Crystal record: Mg4Co2NiZn (R-3m)

Mg4Co2NiZn was modelled from Sc4Co2NiZn (R-3m) by replacing Sc by Mg.

The geometry is from r2SCAN (our DFT code, 500 eV cutoff) under symmetry constraints. Values from the hybrid HSE03 (our DFT code) and PBEsol (our DFT code) follow a separate relaxation.

Computing times, on virtual CPUs of a shared AMD EPYC server
Method | k-points | One run
r2SCAN (our DFT code) | 10×10×10 | 95 s on 2 CPUs
PBEsol (our DFT code) | 10×10×10 | 1.7 min on 1 CPU
r2SCAN (our DFT code, second run) | 10×10×10 | 65 s on 2 CPUs
mBEEF (VASP) | 10×10×10 | not given
HSE03 (our DFT code) | 8×8×8 | 56 s on 16 CPUs
One run is the wall time to compute the 8-atom cell from scratch, at fixed geometry with those k-points, plus any analysis of its bands, orbitals and charges, which differs between methods.

r2SCAN tends to overstate a metal's moments. HSE03 tends to make a metal's bands too wide and its moments too large, so a GGA is often nearer to measurement. HSE03 is the screened hybrid HSE with about the range that was first printed for it, which is shorter than HSE06's. The spins were started parallel, and another order may lie lower.

The crystal is trigonal (R-3m). Its primitive cell in JSON:
{"lattice_angstrom": [[0.0, 4.3988, 0.0], [-3.8095, 2.1994, 0.0], [1.2698, -2.1994, 7.2128]], "species": ["Mg", "Mg", "Mg", "Mg", "Co", "Co", "Ni", "Zn"], "fractional": [[0.121, 0.121, 0.3631], [0.879, 0.879, 0.6369], [0.3714, 0.3714, 0.1143], [0.6286, 0.6286, 0.8857], [0.2489, 0.2489, 0.7466], [0.7511, 0.7511, 0.2534], [0.0, 0.0, 0.0], [0.5, 0.5, 0.5]]}

Property | Method and value
Formation energy (eV/atom) | r2SCAN gives 0.081, PBEsol gives 0.101
Spin moment per atom (μB) | r2SCAN gives 0.35, HSE03 gives 0.42, PBEsol gives 0.04
Volume per atom (Å³) | r2SCAN gives 15.11, HSE03 gives 15.94, PBEsol gives 14.12
Bulk modulus (GPa) | r2SCAN gives 68, PBEsol gives 91

It has no band gap in r2SCAN. It has none in HSE03 either.

At 0 K, PBEsol finds no imaginary vibration at the zone centre, though the machine-learned potential SevenNet-l3i5 finds a vibration that is very soft or unstable. In r2SCAN it is unstable against its elements.